Cubic Ti6NiZn from first principles

Ti6NiZn was modelled from Ta6NiZn (Pm-3; itself made from Zr3Au by substitution) by replacing Ta by Ti.

The geometry is from PBEsol (GPAW, 600 eV cutoff) under symmetry constraints. Single-point runs followed with LAK (VASP). Values from the machine-learned potential PET-OMat-S and PBE (VASP) follow a separate relaxation.

Computing times, on virtual CPUs of a shared server
Method | k-points | One run
PBEsol (GPAW) | 7×7×7 | 13 min on 2 CPUs
PBE (VASP) | 7×7×7 | not given
LAK (VASP) | 7×7×7 | not given
PET-OMat-S | n/a | under 1 s on 1 CPU
One run is the wall time to compute the 8-atom cell from scratch, at fixed geometry with those k-points, plus any analysis of its bands, orbitals and charges, which differs between methods.

The density of states is a broadened average over interpolated bands, and can be 20% or more from the value at the Fermi level itself. The properties listed below are for a state with no moment on Ni.

Property | Method and value
Formation energy (eV/atom) | PBEsol gives −0.170, PET-OMat-S gives −0.145
Volume per atom (Å³) | PBEsol gives 14.96, PET-OMat-S gives 15.60, PBE gives 15.62
Bulk modulus (GPa) | PET-OMat-S gives 112
Density of states at E_F (states/eV per atom) | PBEsol gives 1.29, LAK gives 1.12, PBE gives 1.35

It has no band gap in PBEsol, and the states at the Fermi level are mainly Ti d.

At 0 K, PET-OMat-S finds no imaginary vibration in a supercell of 64 atoms.

The crystal is cubic (Pm-3). Its primitive cell in POSCAR format:
Ti6NiZn
1.0
4.9281 0 0
0 4.9281 0
0 0 4.9281
Ni Zn Ti
1 1 6
Direct
0.5 0.5 0.5
0 0 0
0.5 0.2557 0
0.5 0.7443 0
0.2557 0 0.5
0.7443 0 0.5
0 0.5 0.2557
0 0.5 0.7443